Computed properties of Hf4Zr2TiN7 (R3m)

The starting structure is that of HfN (Fm-3m), with 2/7 of the Hf replaced by Zr and 1/7 of the Hf replaced by Ti in one ordered arrangement.

Our DFT code relaxed the cell in r2SCAN, with our DFT code's soft PAW datasets, plane waves to 500 eV, Gaussian smearing of 0.1 eV. A copy was also relaxed with PBEsol (our DFT code), the machine-learned potential PET-OMat-S and the hybrid HSE06 (our DFT code).

Computing times, on virtual CPUs of a shared AMD EPYC server
Method | k-points | One run
r2SCAN (our DFT code) | 10×10×10 | 4.1 min on 2 CPUs
r2SCAN (VASP) | 10×10×10 | not given
PBEsol (our DFT code) | 10×10×10 | 3 min on 1 CPU
SCAN (VASP) | 10×10×10 | not given
HSE06 (our DFT code) | 10×10×10 | 3.8 min on 16 CPUs
HSE12s (our DFT code) | 10×10×10 | 5.4 min on 16 CPUs
PET-OMat-S | n/a | under 1 s on 1 CPU
PBEsol+DMFT (w2dynamics) | 12×12×12 | not given
One run is the wall time to compute the 14-atom cell from scratch, at fixed geometry with those k-points, plus any analysis of its bands, orbitals and charges, which differs between methods. DMFT's k-points and times are for primitive cells, which can have fewer atoms, and one run covers its bands and all the iterations of its loop.

HSE06 tends to make a metal's bands too wide and its moments too large, so a GGA is often nearer to measurement. The density of states is a broadened average over interpolated bands, and can be 20% or more from the value at the Fermi level itself. The k-mesh alone can make changes of about 3% in the density of states, so its trend here is hardly resolved.

data_Hf4Zr2TiN7
_symmetry_space_group_name_H-M 'R3m'
_symmetry_Int_Tables_number 160
_cell_length_a 3.185
_cell_length_b 3.185
_cell_length_c 54.76
_cell_angle_alpha 90
_cell_angle_beta 90
_cell_angle_gamma 120
loop_
_atom_site_label
_atom_site_fract_x
_atom_site_fract_y
_atom_site_fract_z
N1 0 0 0.3552
N2 0 0 0.069
N3 0 0 0.7867
N4 0 0 0.4998
N5 0 0 0.2175
N6 0 0 0.9305
N7 0 0 0.6412
Ti1 0 0 0.2862
Zr1 0 0 0.4277
Zr2 0 0 0.8586
Hf1 0 0 0.9974
Hf2 0 0 0.7129
Hf3 0 0 0.1433
Hf4 0 0 0.574

At 0 K, PBEsol finds no imaginary vibration at the zone centre.

Formation energy (eV/atom): r2SCAN gives −1.903, PBEsol gives −1.891, PET-OMat-S gives −1.806, HSE06 gives −1.787
Bulk modulus (GPa): PBEsol gives 277, PET-OMat-S gives 244
Density of states within 0.4 eV of E_F (states/eV per atom): r2SCAN gives 0.33, PBEsol gives 0.33, HSE06 gives 0.28
Shear modulus (GPa): PBEsol gives 164, PET-OMat-S gives 142